Relaxed structures: Sc2MnTiO6

In Sc2MnTiO6, one Mn atom in 4 was replaced by Cr, Cu or Ag. All runs used one cell of 40 atoms, in which the atoms and the lattice relaxed.

Sc2MnTiO6 (R3), spin-polarized, relaxed in r2SCAN:
{"group": "R3", "cell": {"a": 5.25, "c": 14.116}, "sites": [["Mn", "3a", 0, 0, 0.9997], ["O", "9b", 0.0042, 0.3623, 0.7827], ["O", "9b", 0.047, 0.6721, 0.2767], ["Sc", "3a", 0, 0, 0.2169], ["Sc", "3a", 0, 0, 0.7169], ["Ti", "3a", 0, 0, 0.5093]]}

Sc2MnTiO6 (R3), spin-polarized, relaxed in PBEsol:
{"group": "R3", "cell": {"a": 5.219, "c": 14.02}, "sites": [["Mn", "3a", 0, 0, 0.9995], ["O", "9b", 0.0011, 0.71, 0.3898], ["O", "9b", 0.0313, 0.3398, 0.5512], ["Sc", "3a", 0, 0, 0.2828], ["Sc", "3a", 0, 0, 0.7827], ["Ti", "3a", 0, 0, 0.4908]]}

Cr substituting for Mn in Sc2MnTiO6 (R3), 1 in 4, spin-polarized, relaxed in r2SCAN:
{"group": "R3", "cell": {"a": 10.47, "c": 14.071}, "sites": [["Cr", "3a", 0, 0, 0.0131], ["Mn", "9b", 0.1671, 0.335, 0.3343], ["O", "9b", 0.0046, 0.1471, 0.6103], ["O", "9b", 0.0133, 0.8447, 0.4494], ["O", "9b", 0.0154, 0.3442, 0.4489], ["O", "9b", 0.0203, 0.1802, 0.9441], ["O", "9b", 0.0223, 0.6884, 0.9418], ["O", "9b", 0.1534, 0.6697, 0.4476], ["O", "9b", 0.1594, 0.1458, 0.1112], ["O", "9b", 0.1671, 0.477, 0.9427], ["Sc", "3a", 0, 0, 0.2197], ["Sc", "3a", 0, 0, 0.7178], ["Sc", "9b", 0.0004, 0.5003, 0.7174], ["Sc", "9b", 0.1676, 0.8323, 0.5507], ["Ti", "3a", 0, 0, 0.5099], ["Ti", "9b", 0.0012, 0.5007, 0.5096]]}

Cr substituting for Mn in Sc2MnTiO6 (R3), 1 in 4, spin-polarized, relaxed in PBEsol:
{"group": "R3", "cell": {"a": 10.411, "c": 13.98}, "sites": [["Cr", "3a", 0, 0, 0.0133], ["Mn", "9b", 0.1671, 0.3347, 0.335], ["O", "9b", 0.0021, 0.1466, 0.6105], ["O", "9b", 0.0146, 0.8446, 0.4489], ["O", "9b", 0.0162, 0.3444, 0.4483], ["O", "9b", 0.0208, 0.1797, 0.9439], ["O", "9b", 0.0225, 0.6867, 0.942], ["O", "9b", 0.1535, 0.6708, 0.4471], ["O", "9b", 0.1593, 0.145, 0.1109], ["O", "9b", 0.1653, 0.477, 0.9431], ["Sc", "3a", 0, 0, 0.2197], ["Sc", "3a", 0, 0, 0.7181], ["Sc", "9b", 0.0008, 0.5007, 0.7176], ["Sc", "9b", 0.1674, 0.335, 0.551], ["Ti", "3a", 0, 0, 0.5096], ["Ti", "9b", 0.0013, 0.5006, 0.5097]]}

Cu substituting for Mn in Sc2MnTiO6 (R3), 1 in 4, spin-polarized, relaxed in r2SCAN:
{"group": "R3", "cell": {"a": 10.471, "c": 14.12}, "sites": [["Cu", "3a", 0, 0, 0.9646], ["Mn", "9b", 0.0023, 0.5007, 0.0038], ["O", "9b", 0.0007, 0.1454, 0.6108], ["O", "9b", 0.0128, 0.8442, 0.4502], ["O", "9b", 0.0179, 0.3459, 0.4474], ["O", "9b", 0.0212, 0.1926, 0.9428], ["O", "9b", 0.0213, 0.6877, 0.9459], ["O", "9b", 0.1542, 0.6705, 0.4494], ["O", "9b", 0.1658, 0.4796, 0.9434], ["O", "9b", 0.1694, 0.1562, 0.1205], ["Sc", "3a", 0, 0, 0.2121], ["Sc", "3a", 0, 0, 0.717], ["Sc", "9b", 0.0016, 0.5026, 0.2186], ["Sc", "9b", 0.0068, 0.504, 0.7177], ["Ti", "3a", 0, 0, 0.5089], ["Ti", "9b", 0.1645, 0.3334, 0.8433]]}

Cu substituting for Mn in Sc2MnTiO6 (R3), 1 in 4, spin-polarized, relaxed in PBEsol:
{"group": "R3", "cell": {"a": 10.408, "c": 14.017}, "sites": [["Cu", "3a", 0, 0, 0.9613], ["Mn", "9b", 0.0024, 0.5005, 0.0057], ["O", "9b", 0.013, 0.8437, 0.4502], ["O", "9b", 0.0201, 0.3453, 0.4456], ["O", "9b", 0.0221, 0.194, 0.9422], ["O", "9b", 0.0226, 0.6844, 0.9464], ["O", "9b", 0.1463, 0.0011, 0.6114], ["O", "9b", 0.153, 0.6716, 0.4482], ["O", "9b", 0.1626, 0.4802, 0.9435], ["O", "9b", 0.1689, 0.1547, 0.1203], ["Sc", "3a", 0, 0, 0.2122], ["Sc", "3a", 0, 0, 0.7181], ["Sc", "9b", 0.0017, 0.5039, 0.2197], ["Sc", "9b", 0.0079, 0.5053, 0.7181], ["Ti", "3a", 0, 0, 0.5093], ["Ti", "9b", 0.1626, 0.3334, 0.8432]]}

Ag substituting for Mn in Sc2MnTiO6 (R3), 1 in 4, spin-polarized, relaxed in r2SCAN:
{"group": "R3", "cell": {"a": 10.52, "c": 14.144}, "sites": [["Ag", "3a", 0, 0, 0.9854], ["Mn", "9b", 0.0028, 0.4988, 0.0026], ["O", "9b", 0.0155, 0.8467, 0.4498], ["O", "9b", 0.019, 0.3445, 0.4436], ["O", "9b", 0.0195, 0.6828, 0.9472], ["O", "9b", 0.0227, 0.2108, 0.9409], ["O", "9b", 0.1453, 0.0016, 0.6105], ["O", "9b", 0.1554, 0.6682, 0.4526], ["O", "9b", 0.1703, 0.485, 0.9427], ["O", "9b", 0.1716, 0.1601, 0.1205], ["Sc", "3a", 0, 0, 0.2107], ["Sc", "3a", 0, 0, 0.7185], ["Sc", "9b", 0.0018, 0.5036, 0.7163], ["Sc", "9b", 0.0028, 0.5047, 0.2181], ["Ti", "3a", 0, 0, 0.5095], ["Ti", "9b", 0.1604, 0.3338, 0.842]]}

Ag substituting for Mn in Sc2MnTiO6 (R3), 1 in 4, spin-polarized, relaxed in PBEsol:
{"group": "R3", "cell": {"a": 10.462, "c": 14.06}, "sites": [["Ag", "3a", 0, 0, 0.9855], ["Mn", "9b", 0.0028, 0.4986, 0.0033], ["O", "9b", 0.0164, 0.8467, 0.4492], ["O", "9b", 0.0202, 0.6815, 0.9473], ["O", "9b", 0.0202, 0.3445, 0.4429], ["O", "9b", 0.0225, 0.2098, 0.9412], ["O", "9b", 0.1468, 0.0033, 0.6106], ["O", "9b", 0.1552, 0.6688, 0.4522], ["O", "9b", 0.1683, 0.4848, 0.9428], ["O", "9b", 0.1708, 0.1594, 0.1203], ["Sc", "3a", 0, 0, 0.211], ["Sc", "3a", 0, 0, 0.7187], ["Sc", "9b", 0.0019, 0.5038, 0.7165], ["Sc", "9b", 0.0029, 0.5053, 0.2183], ["Ti", "3a", 0, 0, 0.5095], ["Ti", "9b", 0.1599, 0.3338, 0.8418]]}
